Tetragonal V2Al5 from first principles

The starting structure is that of V2Ga5 (P4/mbm), with Ga replaced by Al.

Structure relaxed by PBEsol in the program Quantum ESPRESSO. Relaxed separately: the machine-learned potential PET-MAD-S 1.6.

Computing times, on virtual CPUs of a shared server
Method | k-points | One run
PBEsol (Quantum ESPRESSO) | 4×4×12 | 2 min on 8 CPUs
PET-MAD-S 1.6 | n/a | under 1 s on 1 CPU
One run is the wall time to compute the 14-atom cell from scratch, at fixed geometry with those k-points, plus any analysis of its bands, orbitals and charges, which differs between methods.

The density of states is a broadened average over interpolated bands, and can be 20% or more from the value at the Fermi level itself.

data_V2Al5
_symmetry_space_group_name_H-M 'P4/mbm'
_symmetry_Int_Tables_number 127
_cell_length_a 8.952
_cell_length_b 8.952
_cell_length_c 2.693
_cell_angle_alpha 90
_cell_angle_beta 90
_cell_angle_gamma 90
loop_
_atom_site_label
_atom_site_fract_x
_atom_site_fract_y
_atom_site_fract_z
Al1 0.2073 0.0617 0
Al2 0 0.5 0
V1 0.1794 0.3206 0.5

Property | PBEsol | PET-MAD-S 1.6
Formation energy (eV/atom) | −0.195 | −0.226
Volume per atom (Å³) | 15.42 | 15.36
Bulk modulus (GPa) | n/a | 122
Density of states within 0.4 eV of E_F (states/eV per atom) | 0.59 | n/a

It has no band gap in PBEsol, and the states at the Fermi level are mainly V d.

At 0 K, PET-MAD-S 1.6 finds no imaginary vibration in a supercell of 56 atoms.